Crystal record: Mg5Sc4 (I4/mmm)

The starting structure is a calculated one from the Alexandria database (agm003268378).

We optimised the atoms and lattice with plane-wave r2SCAN in our DFT code, keeping the symmetry. We then ran all-electron WC+SOC (FLEUR) on the result. For comparison we relaxed it with PBEsol (our DFT code) and the machine-learned potential PET-OMAD-S.

Computing times, on virtual CPUs of a shared AMD EPYC server
Method | k-points | One run
r2SCAN (our DFT code) | 8×8×8 | 63 s on 1 CPU
r2SCAN (VASP) | 8×8×8 | not given
PBEsol (our DFT code) | 8×8×8 | 40 s on 1 CPU
WC+SOC (FLEUR) | 8×8×8 | not given
OFR2 (VASP) | 8×8×8 | not given
r2SCAN+SOC (our DFT code) | 8×8×8 | 89 s on 2 CPUs
MN12-SX (VASP) | 8×8×8 | not given
HSE06 (our DFT code) | 8×8×8 | 48 s on 16 CPUs
PET-OMAD-S | n/a | under 1 s on 1 CPU
One run is the wall time to compute the 9-atom cell from scratch, at fixed geometry with those k-points, plus any analysis of its bands, orbitals and charges, which differs between methods. MN12-SX (VASP) takes its exact exchange from every second k-point along each axis.

The density of states is a broadened average over interpolated bands, and can be 20% or more from the value at the Fermi level itself.

Property | Method and value
Formation energy (eV/atom) | r2SCAN gives −0.035, PBEsol gives −0.026, PET-OMAD-S gives −0.024
Bulk modulus (GPa) | PBEsol gives 47
Density of states within 0.4 eV of E_F (states/eV per atom) | r2SCAN gives 0.91, PBEsol gives 1.01, WC+SOC gives 1.02
Shear modulus (GPa) | PBEsol gives 17

At 0 K, PBEsol finds no imaginary vibration at the zone centre, though PET-OMAD-S finds almost no stiffness against one strain.

Tetragonal, I4/mmm (No. 139), with a = 9.426 Å, c = 4.764 Å
Mg 2a (0, 0, 0), 8h (0.335, 0.335, 0)
Sc 8i (0, 0.334, 0)